Hexagonal Zr3C2Si from first principles

Zr3C2Si was built from Ti3C2Si (P63/mmc) by replacing Ti by Zr.

r2SCAN: meta-GGA DFT, gave the structure
HSE06: hybrid DFT, relaxed for itself

Computing times, on virtual CPUs of a shared AMD EPYC server
Method | k-points | One run
r2SCAN | 13×13×2 | 56 s on 1 CPU
r2SCAN+SOC | 13×13×2 | 62 s on 2 CPUs
HSE03 | 12×12×2 | 39 s on 8 CPUs
HSE06 | 12×12×2 | 46 s on 8 CPUs
One run is the wall time to compute the 12-atom cell from scratch, at fixed geometry with those k-points, plus any analysis of its bands, orbitals and charges, which differs between methods.

The formation energy's elemental references include diamond-cubic C. The resistivity is only the part that phonons cause in a perfect, ordered crystal, by the Boltzmann equation with harmonic phonons and no thermal expansion. In tests, half of 74 compounds measured 1.1 to 2 times r2SCAN's value, or 1.2 to 2.1 times PBEsol's, in part from their defects. A quarter measured more, carbides often several times as much, and a few about a third less than was computed. The mean over directions is the inverse of the mean conductivity, and is near a polycrystal's value. HSE06 tends to make a metal's bands too wide and its moments too large, so a GGA is often nearer to measurement.

The crystal is hexagonal (P63/mmc). Its primitive cell in extended XYZ format, in Å:
12
Lattice="3.3455 0 0 -1.6727 2.8973 0 0 0 18.8362" pbc="T T T"
C 0 1.932 10.818
C 1.673 0.966 8.018
C 1.673 0.966 1.4
C 0 1.932 17.436
Si 0 0 4.709
Si 0 0 14.127
Zr 0 0 0
Zr 0 0 9.418
Zr 0 1.932 2.614
Zr 1.673 0.966 16.222
Zr 1.673 0.966 12.033
Zr 0 1.932 6.804

Formation energy (eV/atom): r2SCAN gives −0.962, HSE06 gives −0.955
Volume per atom (Å³): r2SCAN gives 15.21, HSE06 gives 15.01
Resistivity from phonons at 300 K (mean over directions), in μΩ cm: r2SCAN gives 30.4

It has no band gap in r2SCAN, and the states at the Fermi level are mainly Zr d. It has none in HSE03 or HSE06 either. PBEsol in a DFT program disagrees on the resistivity from phonons at 300 K (mean over directions), giving 22.0 μΩ cm.

At 0 K, r2SCAN finds no imaginary vibration in a supercell of 600 atoms, though the machine-learned potential PET-MAD-S 1.6 finds it unstable, with imaginary vibration in a supercell of 48 atoms (down to 182i cm⁻¹).